Crystal record: In2Tl2Al3P7 (R3m)

This crystal was built from In2Ga2Al3Sb7 (R3m; itself made from AlSb by substitution) by replacing Ga by Tl, then replacing Sb by P.

Method
The geometry is from r2SCAN (VASP, 450 eV cutoff) under symmetry constraints. Single-point runs followed with the hybrid HSE06 (VASP). Values from PBEsol (VASP) follow a separate relaxation.

Computing times, on virtual CPUs of a shared Intel Xeon server
Method | k-points | One run
r2SCAN (VASP) | 7×7×7 | 4 min on 6 CPUs
PBEsol (VASP) | 7×7×7 | 2.8 min on 4 CPUs
HSE06 (VASP) | 4×4×4 | 26 min on 16 CPUs
One run is the wall time to compute the 14-atom cell from scratch, at fixed geometry with those k-points, plus any analysis of its bands, orbitals and charges, which differs between methods.

Spin-orbit coupling is left out of the properties listed below, though the crystal holds Tl. The formation energy's elemental references include orthorhombic P.

Structure
The crystal is trigonal (R3m). Its primitive cell in POSCAR format:
In2Tl2Al3P7
1.0
-4.062 0 0
2.031 -3.5178 0
2.031 1.1726 23.3456
Al Tl In P
3 2 2 7
Direct
0.7071 0.8535 0.5606
0.2855 0.1428 0.4283
0.8642 0.4321 0.2963
0.0029 0.0015 0.0044
0.5673 0.2837 0.851
0.1338 0.5669 0.7007
0.4373 0.7187 0.156
0.9292 0.9646 0.8937
0.4933 0.2466 0.7399
0.0605 0.5302 0.5907
0.6393 0.8197 0.459
0.2178 0.1089 0.3267
0.7969 0.3985 0.1954
0.3648 0.6824 0.0472

Properties
Property | r2SCAN | HSE06 | PBEsol
Band gap (eV) | 0.55 | 0.92 | 0.24
Formation energy (eV/atom) | −0.336 | n/a | −0.203
Volume per atom (Å³) | 23.83 | n/a | 23.63
Harmonic-mean electron mass (m_e) | 0.079 | n/a | n/a
Harmonic-mean hole mass (m_e) | 0.17 | n/a | n/a

In r2SCAN the gap is direct; the valence edge is mainly P p; the conduction edge is mainly P s and Tl s.

Stability
At 0 K, the machine-learned potential SevenNet-0 finds no imaginary vibration in a supercell of 56 atoms.